Relaxed structures: TiPtTe4

In TiPtTe4 at 1.5 GPa, every Te atom was replaced by S or Se. Each began in the structure of TiPtTe4, and the atoms and the lattice relaxed at 1.5 GPa within its symmetry.

TiPtS4 (P2/m), at 1.5 GPa, relaxed in r2SCAN+D3(BJ) (VASP):
{"group": "P2/m", "cell": {"a": 5.488, "b": 3.471, "c": 5.794, "beta": 91.59}, "sites": [["Pt", "1f", 0, 0.5, 0.5], ["S", "2m", 0.2482, 0, 0.663], ["S", "2n", 0.2573, 0.5, 0.1701], ["Ti", "1a", 0, 0, 0]]}

TiPtS4 (P2/m), at 1.5 GPa, relaxed in rev-vdW-DF2 (VASP):
{"group": "P2/m", "cell": {"a": 5.439, "b": 3.481, "c": 5.771, "beta": 91.83}, "sites": [["Pt", "1f", 0, 0.5, 0.5], ["S", "2m", 0.2545, 0, 0.6644], ["S", "2n", 0.2637, 0.5, 0.1687], ["Ti", "1a", 0, 0, 0]]}

TiPtSe4 (P2/m), at 1.5 GPa, relaxed in r2SCAN+D3(BJ) (VASP):
{"group": "P2/m", "cell": {"a": 5.74, "b": 3.629, "c": 6.068, "beta": 91.48}, "sites": [["Pt", "1f", 0, 0.5, 0.5], ["Se", "2m", 0.2525, 0, 0.6632], ["Se", "2n", 0.2627, 0.5, 0.1699], ["Ti", "1a", 0, 0, 0]]}

TiPtSe4 (P2/m), at 1.5 GPa, relaxed in rev-vdW-DF2 (VASP):
{"group": "P2/m", "cell": {"a": 5.664, "b": 3.648, "c": 6.054, "beta": 91.66}, "sites": [["Pt", "1f", 0, 0.5, 0.5], ["Se", "2m", 0.2601, 0, 0.6645], ["Se", "2n", 0.2708, 0.5, 0.1676], ["Ti", "1a", 0, 0, 0]]}
